Relaxed structures: Cs6Cd6SCl11Br6

A second S atom was put on Cl sites at different distances from the first, in S-doped CsCdCl2Br. All runs used one cell of 30 atoms, in which the atoms and the lattice relaxed.

Cs6Cd6SCl11Br6 (C2/m), spin-polarized, relaxed in r2SCAN:
{"group": "C2/m", "cell": {"a": 15.265, "b": 10.632, "c": 12.237, "beta": 111.08}, "sites": [["Br", "4i", 0.0744, 0.5, 0.8244], ["Br", "4i", 0.0825, 0, 0.8354], ["Br", "4i", 0.2421, 0.5, 0.4923], ["Cd", "2a", 0, 0, 0], ["Cd", "2b", 0, 0.5, 0], ["Cd", "4i", 0.1644, 0.5, 0.665], ["Cd", "4i", 0.1676, 0, 0.6683], ["Cl", "2c", 0, 0, 0.5], ["Cl", "4g", 0, 0.248, 0], ["Cl", "4i", 0.1678, 0.5, 0.157], ["Cl", "4i", 0.1703, 0, 0.1699], ["Cl", "8j", 0.1701, 0.245, 0.6704], ["Cs", "4e", 0.25, 0.25, 0], ["Cs", "8j", 0.0854, 0.2415, 0.3327], ["S", "2d", 0, 0.5, 0.5]]}

Cs6Cd6SCl11Br6 (C2/m), spin-polarized, relaxed in PBEsol:
{"group": "C2/m", "cell": {"a": 15.159, "b": 10.553, "c": 12.024, "beta": 111.38}, "sites": [["Br", "4i", 0.0618, 0.5, 0.8108], ["Br", "4i", 0.0797, 0, 0.8339], ["Br", "4i", 0.2394, 0.5, 0.4874], ["Cd", "2a", 0, 0, 0], ["Cd", "2b", 0, 0.5, 0], ["Cd", "4i", 0.1637, 0.5, 0.6632], ["Cd", "4i", 0.1685, 0, 0.6699], ["Cl", "2c", 0, 0, 0.5], ["Cl", "4g", 0, 0.2476, 0], ["Cl", "4i", 0.1721, 0.5, 0.1437], ["Cl", "4i", 0.1735, 0, 0.1697], ["Cl", "8j", 0.1712, 0.2441, 0.6712], ["Cs", "4e", 0.25, 0.25, 0], ["Cs", "8j", 0.0868, 0.2375, 0.3377], ["S", "2d", 0, 0.5, 0.5]]}

Cs6Cd6SCl11Br6 (C2/m), spin-polarized, relaxed in HSE06:
{"group": "C2/m", "cell": {"a": 15.344, "b": 10.687, "c": 12.314, "beta": 111.21}, "sites": [["Br", "4i", 0.0728, 0.5, 0.8226], ["Br", "4i", 0.0819, 0, 0.8359], ["Br", "4i", 0.2408, 0.5, 0.4917], ["Cd", "2a", 0, 0, 0], ["Cd", "2b", 0, 0.5, 0], ["Cd", "4i", 0.1641, 0.5, 0.6651], ["Cd", "4i", 0.1678, 0, 0.6682], ["Cl", "2c", 0, 0, 0.5], ["Cl", "4g", 0, 0.2471, 0], ["Cl", "4i", 0.168, 0.5, 0.1545], ["Cl", "4i", 0.1717, 0, 0.1712], ["Cl", "8j", 0.1699, 0.2434, 0.6702], ["Cs", "4e", 0.25, 0.25, 0], ["Cs", "8j", 0.0859, 0.2404, 0.3327], ["S", "2d", 0, 0.5, 0.5]]}

Cs3Cd3SCl5Br3 (Cm), middle pair, spin-polarized, relaxed in r2SCAN:
{"group": "Cm", "cell": {"a": 15.296, "b": 10.66, "c": 12.278, "beta": 111.6}, "sites": [["Br", "2a", 0.0753, 0.5, 0.8196], ["Br", "2a", 0.0931, 0, 0.8418], ["Br", "2a", 0.2511, 0.5, 0.5024], ["Br", "2a", 0.2601, 0, 0.512], ["Br", "2a", 0.401, 0, 0.154], ["Br", "2a", 0.4169, 0.5, 0.1684], ["Cd", "2a", 0.003, 0, 0.0033], ["Cd", "2a", 0.1659, 0.5, 0.6644], ["Cd", "2a", 0.1691, 0, 0.6686], ["Cd", "2a", 0.3307, 0.5, 0.3312], ["Cd", "2a", 0.332, 0, 0.3321], ["Cd", "2a", 0.4989, 0, 0.999], ["Cl", "2a", 0.0012, 0, 0.502], ["Cl", "2a", 0.1629, 0, 0.1828], ["Cl", "2a", 0.3358, 0.5, 0.8342], ["Cl", "2a", 0.4999, 0, 0.4874], ["Cl", "4b", 0.0101, 0.2448, 0.0077], ["Cl", "4b", 0.1636, 0.2529, 0.6633], ["Cl", "4b", 0.3281, 0.2528, 0.3306], ["Cs", "4b", 0.0804, 0.2488, 0.3377], ["Cs", "4b", 0.2509, 0.2604, 0.9938], ["Cs", "4b", 0.4194, 0.2592, 0.666], ["S", "2a", 0.1611, 0.5, 0.1634], ["S", "2a", 0.3366, 0, 0.8353]]}

Cs3Cd3SCl5Br3 (Cm), middle pair, spin-polarized, relaxed in PBEsol:
{"group": "Cm", "cell": {"a": 15.199, "b": 10.594, "c": 12.039, "beta": 112.12}, "sites": [["Br", "2a", 0.0729, 0.5, 0.8123], ["Br", "2a", 0.0947, 0, 0.8451], ["Br", "2a", 0.2535, 0.5, 0.5027], ["Br", "2a", 0.2736, 0, 0.5276], ["Br", "2a", 0.3863, 0, 0.1377], ["Br", "2a", 0.4134, 0.5, 0.1652], ["Cd", "2a", 0.0008, 0.5, 0.9962], ["Cd", "2a", 0.0052, 0, 0.005], ["Cd", "2a", 0.1663, 0.5, 0.6619], ["Cd", "2a", 0.1706, 0, 0.6702], ["Cd", "2a", 0.3291, 0.5, 0.3276], ["Cd", "2a", 0.3315, 0, 0.3301], ["Cl", "2a", 0.0028, 0, 0.5011], ["Cl", "2a", 0.0034, 0.5, 0.4745], ["Cl", "2a", 0.1571, 0, 0.2013], ["Cl", "2a", 0.3363, 0.5, 0.8336], ["Cl", "4b", 0.0134, 0.2432, 0.0097], ["Cl", "4b", 0.1641, 0.2523, 0.6629], ["Cl", "4b", 0.328, 0.2526, 0.3301], ["Cs", "4b", 0.0801, 0.249, 0.3376], ["Cs", "4b", 0.248, 0.2659, 0.9894], ["Cs", "4b", 0.4216, 0.2639, 0.6689], ["S", "2a", 0.156, 0.5, 0.1663], ["S", "2a", 0.3361, 0, 0.8444]]}

Cs3Cd3SCl5Br3 (Cm), middle pair, spin-polarized, relaxed in HSE06:
{"group": "Cm", "cell": {"a": 15.376, "b": 10.713, "c": 12.365, "beta": 111.74}, "sites": [["Br", "2a", 0.0751, 0.5, 0.8183], ["Br", "2a", 0.0949, 0, 0.8421], ["Br", "2a", 0.2504, 0.5, 0.5021], ["Br", "2a", 0.2615, 0, 0.5144], ["Br", "2a", 0.3992, 0, 0.1528], ["Br", "2a", 0.4157, 0.5, 0.1679], ["Cd", "2a", 0.0037, 0, 0.0037], ["Cd", "2a", 0.166, 0.5, 0.6643], ["Cd", "2a", 0.1693, 0, 0.6681], ["Cd", "2a", 0.3307, 0.5, 0.3309], ["Cd", "2a", 0.3318, 0, 0.3315], ["Cd", "2a", 0.4987, 0, 0.9992], ["Cl", "2a", 0.0017, 0, 0.503], ["Cl", "2a", 0.1625, 0, 0.1871], ["Cl", "2a", 0.3364, 0.5, 0.834], ["Cl", "2a", 0.499, 0, 0.4852], ["Cl", "4b", 0.0107, 0.2428, 0.0075], ["Cl", "4b", 0.1639, 0.2535, 0.6634], ["Cl", "4b", 0.3278, 0.2547, 0.3309], ["Cs", "4b", 0.0799, 0.2481, 0.3386], ["Cs", "4b", 0.2511, 0.2614, 0.9924], ["Cs", "4b", 0.4199, 0.2603, 0.6655], ["S", "2a", 0.1595, 0.5, 0.1625], ["S", "2a", 0.3373, 0, 0.8363]]}

Cs3Cd3SCl5Br3 (Cm), far pair, relaxed in r2SCAN:
{"group": "Cm", "cell": {"a": 15.675, "b": 10.844, "c": 12.213, "beta": 114.12}, "sites": [["Br", "2a", 0.0857, 0.5, 0.8254], ["Br", "2a", 0.1051, 0, 0.875], ["Br", "2a", 0.2482, 0.5, 0.4932], ["Br", "2a", 0.2577, 0, 0.5145], ["Br", "2a", 0.3946, 0, 0.132], ["Br", "2a", 0.4221, 0.5, 0.1716], ["Cd", "2a", 0.1621, 0.5, 0.6562], ["Cd", "2a", 0.1683, 0, 0.6952], ["Cd", "2a", 0.3277, 0.5, 0.3273], ["Cd", "2a", 0.3365, 0, 0.3036], ["Cd", "2a", 0.4871, 0, 0.9698], ["Cd", "2a", 0.4919, 0.5, 0.9998], ["Cl", "2a", 0.0085, 0, 0.5216], ["Cl", "2a", 0.1473, 0.5, 0.1517], ["Cl", "2a", 0.334, 0.5, 0.8211], ["Cl", "2a", 0.4894, 0, 0.4838], ["Cl", "4b", 0.0095, 0.2345, 0.012], ["Cl", "4b", 0.1588, 0.262, 0.6597], ["Cl", "4b", 0.3362, 0.2669, 0.3237], ["Cs", "4b", 0.072, 0.267, 0.3345], ["Cs", "4b", 0.256, 0.27, 0.9868], ["Cs", "4b", 0.4228, 0.2599, 0.6662], ["S", "2a", 0.1837, 0, 0.3085], ["S", "2a", 0.3395, 0, 0.7839]]}

Cs3Cd3SCl5Br3 (Cm), far pair, relaxed in PBEsol:
{"group": "Cm", "cell": {"a": 15.509, "b": 10.722, "c": 12.052, "beta": 114.07}, "sites": [["Br", "2a", 0.0847, 0.5, 0.8242], ["Br", "2a", 0.1109, 0, 0.884], ["Br", "2a", 0.2485, 0.5, 0.4938], ["Br", "2a", 0.2643, 0, 0.5267], ["Br", "2a", 0.3911, 0, 0.1276], ["Br", "2a", 0.427, 0.5, 0.1739], ["Cd", "2a", 0.1605, 0.5, 0.6541], ["Cd", "2a", 0.1665, 0, 0.6962], ["Cd", "2a", 0.3271, 0.5, 0.3261], ["Cd", "2a", 0.3335, 0, 0.3009], ["Cd", "2a", 0.4869, 0, 0.9697], ["Cd", "2a", 0.4923, 0.5, 0.9991], ["Cl", "2a", 0.0062, 0, 0.5262], ["Cl", "2a", 0.1463, 0.5, 0.1527], ["Cl", "2a", 0.3338, 0.5, 0.8195], ["Cl", "2a", 0.4889, 0, 0.4797], ["Cl", "4b", 0.0067, 0.2375, 0.0088], ["Cl", "4b", 0.1575, 0.2615, 0.6595], ["Cl", "4b", 0.3366, 0.2679, 0.3207], ["Cs", "4b", 0.0719, 0.2694, 0.3319], ["Cs", "4b", 0.2581, 0.2736, 0.9856], ["Cs", "4b", 0.4234, 0.2612, 0.6675], ["S", "2a", 0.1845, 0, 0.3162], ["S", "2a", 0.3385, 0, 0.7817]]}

CsCdCl2Br (C2/m), relaxed in r2SCAN:
{"group": "C2/m", "cell": {"a": 15.269, "b": 10.551, "c": 12.232, "beta": 110.74}, "sites": [["Br", "4i", 0.0832, 0, 0.8335], ["Br", "4i", 0.0833, 0.5, 0.8333], ["Br", "4i", 0.25, 0.5, 0.5001], ["Cd", "2a", 0, 0, 0], ["Cd", "2b", 0, 0.5, 0], ["Cd", "4i", 0.1667, 0, 0.6667], ["Cd", "4i", 0.1667, 0.5, 0.6667], ["Cl", "2c", 0, 0, 0.5], ["Cl", "2d", 0, 0.5, 0.5], ["Cl", "4g", 0, 0.2503, 0], ["Cl", "4i", 0.1667, 0, 0.1667], ["Cl", "4i", 0.1669, 0.5, 0.1669], ["Cl", "8j", 0.1665, 0.2499, 0.6667], ["Cs", "4e", 0.25, 0.25, 0], ["Cs", "8j", 0.0833, 0.25, 0.3333]]}

CsCdCl2Br (C2/m), relaxed in PBEsol:
{"group": "C2/m", "cell": {"a": 15.104, "b": 10.437, "c": 12.101, "beta": 110.74}, "sites": [["Br", "4i", 0.0833, 0.5, 0.8333], ["Br", "4i", 0.0833, 0, 0.8333], ["Br", "4i", 0.25, 0, 0.5], ["Cd", "2a", 0, 0, 0], ["Cd", "2b", 0, 0.5, 0], ["Cd", "4i", 0.1667, 0.5, 0.6667], ["Cd", "4i", 0.1667, 0, 0.6667], ["Cl", "2c", 0, 0, 0.5], ["Cl", "2d", 0, 0.5, 0.5], ["Cl", "4g", 0, 0.2499, 0], ["Cl", "4i", 0.1666, 0.5, 0.1666], ["Cl", "4i", 0.1667, 0, 0.1666], ["Cl", "8j", 0.1667, 0.25, 0.6667], ["Cs", "4e", 0.25, 0.25, 0], ["Cs", "8j", 0.0833, 0.25, 0.3333]]}

CsCdCl2Br (started in C2/m), relaxed in HSE06:
{"group": "P2/m", "cell": {"a": 7.675, "b": 5.297, "c": 11.962, "beta": 105.97}, "sites": [["Br", "1e", 0.5, 0.5, 0], ["Br", "2n", 0.1667, 0.5, 0.3333], ["Cd", "1h", 0.5, 0.5, 0.5], ["Cd", "2n", 0.1667, 0.5, 0.8333], ["Cl", "1b", 0, 0.5, 0], ["Cl", "1g", 0.5, 0, 0.5], ["Cl", "2m", 0.1668, 0, 0.8333], ["Cl", "2n", 0.3333, 0.5, 0.6667], ["Cs", "1c", 0, 0, 0.5], ["Cs", "2m", 0.3333, 0, 0.1667]]}
